Relaxed structures: Pt2Ga3

One point defect at a time was put into Pt2Ga3: Ga vacancy (6-fold site); Ga vacancy (11-fold site); Ga interstitial. The perfect cell has 30 atoms. Its lattice was held, and the atoms relaxed.

Pt2Ga3 (P-3m1), relaxed in r2SCAN:
{"group": "P-3m1", "cell": {"a": 4.238, "c": 5.263}, "sites": [["Ga", "1a", 0, 0, 0], ["Ga", "2d", "1/3", "2/3", 0.6428], ["Pt", "2d", "1/3", "2/3", 0.1664]]}

A neutral Ga vacancy (6-fold site) in Pt2Ga3 (P-3m1), 30-atom cell, relaxed in r2SCAN:
{"group": "P-31m", "cell": {"a": 7.34, "c": 10.527}, "sites": [["Ga", "1b", 0, 0, 0.5], ["Ga", "2c", "1/3", "2/3", 0], ["Ga", "2d", "1/3", "2/3", 0.5], ["Ga", "6k", 0, 0.3168, 0.8273], ["Ga", "6k", 0, 0.3392, 0.3194], ["Pt", "6k", 0, 0.3322, 0.5866], ["Pt", "6k", 0, 0.3342, 0.0825]]}

A neutral Ga vacancy (6-fold site) in Pt2Ga3 (P-3m1), 30-atom cell, relaxed in PBEsol:
{"group": "P-31m", "cell": {"a": 7.323, "c": 10.507}, "sites": [["Ga", "1b", 0, 0, 0.5], ["Ga", "2c", "1/3", "2/3", 0], ["Ga", "2d", "1/3", "2/3", 0.5], ["Ga", "6k", 0, 0.3171, 0.827], ["Ga", "6k", 0, 0.3398, 0.319], ["Pt", "6k", 0, 0.3317, 0.5854], ["Pt", "6k", 0, 0.3335, 0.0812]]}

A neutral Ga vacancy (11-fold site) in Pt2Ga3 (P-3m1), 30-atom cell, relaxed in r2SCAN:
{"group": "P31m", "cell": {"a": 7.34, "c": 10.527}, "sites": [["Ga", "1a", 0, 0, 0.8198], ["Ga", "2b", "1/3", "2/3", 0.3188], ["Ga", "2b", "1/3", "2/3", 0.8234], ["Ga", "3c", 0, 0.303, 0.1889], ["Ga", "3c", 0, 0.3351, 0.6773], ["Ga", "3c", 0, 0.6623, 0.0059], ["Ga", "3c", 0, 0.6864, 0.4818], ["Pt", "1a", 0, 0, 0.0737], ["Pt", "1a", 0, 0, 0.5828], ["Pt", "2b", "1/3", "2/3", 0.0838], ["Pt", "2b", "1/3", "2/3", 0.588], ["Pt", "3c", 0, 0.3328, 0.9153], ["Pt", "3c", 0, 0.3553, 0.4222]]}

A neutral Ga vacancy (11-fold site) in Pt2Ga3 (P-3m1), 30-atom cell, relaxed in PBEsol:
{"group": "P31m", "cell": {"a": 7.323, "c": 10.507}, "sites": [["Ga", "1a", 0, 0, 0.1805], ["Ga", "2b", "1/3", "2/3", 0.1771], ["Ga", "2b", "1/3", "2/3", 0.6813], ["Ga", "3c", 0, 0.3142, 0.5175], ["Ga", "3c", 0, 0.3376, 0.9944], ["Ga", "3c", 0, 0.665, 0.3225], ["Ga", "3c", 0, 0.6968, 0.8111], ["Pt", "1a", 0, 0, 0.4182], ["Pt", "1a", 0, 0, 0.9274], ["Pt", "2b", "1/3", "2/3", 0.4138], ["Pt", "2b", "1/3", "2/3", 0.9169], ["Pt", "3c", 0, 0.6453, 0.5769], ["Pt", "3c", 0, 0.6672, 0.0835]]}

A neutral Ga interstitial in Pt2Ga3 (P-3m1), 30-atom cell, relaxed in r2SCAN:
{"group": "P-31m", "cell": {"a": 7.34, "c": 10.527}, "sites": [["Ga", "1a", 0, 0, 0], ["Ga", "2e", 0, 0, 0.2808], ["Ga", "4h", "1/3", "2/3", 0.2561], ["Ga", "6k", 0, 0.3372, 0.5723], ["Ga", "6k", 0, 0.3547, 0.0787], ["Pt", "6k", 0, 0.3191, 0.8386], ["Pt", "6k", 0, 0.3334, 0.3342]]}

A neutral Ga interstitial in Pt2Ga3 (P-3m1), 30-atom cell, relaxed in PBEsol:
{"group": "P-31m", "cell": {"a": 7.323, "c": 10.507}, "sites": [["Ga", "1b", 0, 0, 0.5], ["Ga", "2e", 0, 0, 0.2211], ["Ga", "4h", "1/3", "2/3", 0.2451], ["Ga", "6k", 0, 0.337, 0.0718], ["Ga", "6k", 0, 0.3533, 0.5776], ["Pt", "6k", 0, 0.3216, 0.3356], ["Pt", "6k", 0, 0.3334, 0.8331]]}
